Relaxed structures: Pt5NiGe3Si

Shear strain was applied to Pt5NiGe3Si between [010] and [100]. The strain is the decrease of the right angle between them, in hundredths of a radian. Indices refer to the conventional cell of the ordered crystal (Amm2). Only the atoms relaxed in the strained cells.

Pt5NiGe3Si (Amm2), relaxed in PBE (SIESTA):
{"group": "Amm2", "cell": {"a": 7.485, "b": 3.52, "c": 12.159}, "sites": [["Ge", "2a", 0, 0, 0.755], ["Ge", "4c", 0.2672, 0, 0.5012], ["Ni", "2b", 0.5, 0, 0.0353], ["Pt", "2a", 0, 0, 0.9669], ["Pt", "4c", 0.2028, 0, 0.1591], ["Pt", "4c", 0.3169, 0, 0.8398], ["Si", "2b", 0.5, 0, 0.2426]]}

Pt5NiGe3Si (Amm2), +0.75% shear strain between [010] and [100], relaxed in PBEsol (our DFT code):
{"group": "C2", "cell": {"a": 3.463, "b": 11.945, "c": 7.365, "beta": 90.43}, "sites": [["Ge", "2a", 0, 0.2452, 0], ["Ge", "4c", 0.0002, 0.4984, 0.7328], ["Ni", "2b", 0, 0.9655, 0.5], ["Pt", "2a", 0, 0.0337, 0], ["Pt", "4c", 0, 0.1598, 0.3156], ["Pt", "4c", 0.0001, 0.8409, 0.7978], ["Si", "2b", 0, 0.7574, 0.5]]}

Pt5NiGe3Si (Amm2), +0.75% shear strain between [010] and [100], relaxed in PBE (SIESTA):
{"group": "C2", "cell": {"a": 3.522, "b": 12.158, "c": 7.484, "beta": 90.43}, "sites": [["Ge", "2a", 0, 0.245, 0], ["Ge", "4c", 0, 0.4988, 0.2673], ["Ni", "2b", 0, 0.9647, 0.5], ["Pt", "2a", 0, 0.0331, 0], ["Pt", "4c", 0.0002, 0.1602, 0.3169], ["Pt", "4c", 0.0003, 0.8408, 0.2028], ["Si", "2b", 0, 0.7574, 0.5]]}

Pt5NiGe3Si (Amm2), +1.5% shear strain between [010] and [100], relaxed in PBEsol (our DFT code):
{"group": "C2", "cell": {"a": 3.463, "b": 11.945, "c": 7.365, "beta": 90.86}, "sites": [["Ge", "2a", 0, 0.2451, 0], ["Ge", "4c", 0.0005, 0.4984, 0.7328], ["Ni", "2b", 0, 0.9655, 0.5], ["Pt", "2a", 0, 0.0337, 0], ["Pt", "4c", 0.0001, 0.1598, 0.3156], ["Pt", "4c", 0.0001, 0.8409, 0.7978], ["Si", "2b", 0, 0.7575, 0.5]]}

Pt5NiGe3Si (Amm2), +1.5% shear strain between [010] and [100], relaxed in PBE (SIESTA):
{"group": "C2", "cell": {"a": 3.522, "b": 12.158, "c": 7.484, "beta": 90.86}, "sites": [["Ge", "2a", 0, 0.2451, 0], ["Ge", "4c", 0, 0.4988, 0.7326], ["Ni", "2b", 0, 0.9646, 0.5], ["Pt", "2a", 0, 0.0332, 0], ["Pt", "4c", 0.0008, 0.1602, 0.3169], ["Pt", "4c", 0.0008, 0.8408, 0.2027], ["Si", "2b", 0, 0.7575, 0.5]]}

Pt5NiGe3Si (Amm2), +2.25% shear strain between [010] and [100], relaxed in PBEsol (our DFT code):
{"group": "C2", "cell": {"a": 3.463, "b": 11.945, "c": 7.365, "beta": 91.29}, "sites": [["Ge", "2a", 0, 0.2451, 0], ["Ge", "4c", 0.0008, 0.4984, 0.7327], ["Ni", "2b", 0, 0.9655, 0.5], ["Pt", "2a", 0, 0.0337, 0], ["Pt", "4c", 0.0001, 0.1598, 0.3156], ["Pt", "4c", 0.0002, 0.8409, 0.7978], ["Si", "2b", 0, 0.7575, 0.5]]}

Pt5NiGe3Si (Amm2), +2.25% shear strain between [010] and [100], relaxed in r2SCAN (our DFT code):
{"group": "C2", "cell": {"a": 3.476, "b": 12.039, "c": 7.374, "beta": 91.29}, "sites": [["Ge", "2a", 0, 0.2451, 0], ["Ge", "4c", 0.0008, 0.498, 0.7339], ["Ni", "2b", 0, 0.9666, 0.5], ["Pt", "2a", 0, 0.0341, 0], ["Pt", "4c", 0.0004, 0.1596, 0.3156], ["Pt", "4c", 0.0006, 0.8412, 0.7966], ["Si", "2b", 0, 0.7567, 0.5]]}

Pt5NiGe3Si (Amm2), +2.25% shear strain between [010] and [100], relaxed in PBE (SIESTA):
{"group": "C2", "cell": {"a": 3.522, "b": 12.158, "c": 7.485, "beta": 91.29}, "sites": [["Ge", "2a", 0, 0.2452, 0], ["Ge", "4c", 0.0002, 0.4987, 0.7325], ["Ni", "2b", 0, 0.9646, 0.5], ["Pt", "2a", 0, 0.0333, 0], ["Pt", "4c", 0.0011, 0.8408, 0.2026], ["Pt", "4c", 0.0014, 0.1602, 0.3169], ["Si", "2b", 0, 0.7576, 0.5]]}
